Crystal record: SrCa2Ni3Si6 (C2/m)

SrCa2Ni3Si6 was modelled from SrNiSi2 (R-3m) by replacing 66.7% of the Sr by Ca in an ordered pattern.

Method
We optimised the atoms and lattice with plane-wave r2SCAN, keeping the symmetry. For comparison we relaxed it with PBEsol and the machine-learned potential MACE-MPA-0.

Computing times, on virtual CPUs of a shared AMD EPYC server
Method | k-points | One run
r2SCAN | 6×6×6 | 1.7 min on 1 CPU
PBEsol | 6×6×6 | 70 s on 1 CPU
r2SCAN+rVV10 | 6×6×6 | 2.2 min on 2 CPUs
MACE-MPA-0 | n/a | under 1 s on 1 CPU
One run is the wall time to compute the 12-atom cell from scratch, at fixed geometry with those k-points, plus any analysis of its bands, orbitals and charges, which differs between methods.

The properties listed below are for a state with no moment on Ni. The density of states is a broadened average over interpolated bands, and can be 20% or more from the value at the Fermi level itself.

Properties
Formation energy (eV/atom): r2SCAN gives −0.585, PBEsol gives −0.619, MACE-MPA-0 gives −0.568
Volume per atom (Å³): r2SCAN gives 17.93, PBEsol gives 17.54, MACE-MPA-0 gives 17.93
Bulk modulus (GPa): PBEsol gives 90, MACE-MPA-0 gives 89
Density of states within 0.4 eV of E_F (states/eV per atom): r2SCAN gives 0.32, PBEsol gives 0.35

It has no band gap in r2SCAN.

Stability
At 0 K, r2SCAN finds no imaginary vibration at the zone centre. Its r2SCAN energy of mixing from SrNiSi2 and CaNiSi2 in the R-3m structure is +5 meV/atom.

Structure
{"space_group": "C2/m (No. 12)", "abc_angstrom": [6.711, 11.632, 5.952], "angles": [90, 112.15, 90], "sites": [["Si", "4i", 0.209, 0, 0.6177], ["Si", "8j", 0.2956, 0.1683, 0.3815], ["Ni", "4h", 0, 0.1657, 0.5], ["Ni", "2d", 0, 0.5, 0.5], ["Ca", "4g", 0, 0.3333, 0], ["Sr", "2a", 0, 0, 0]]}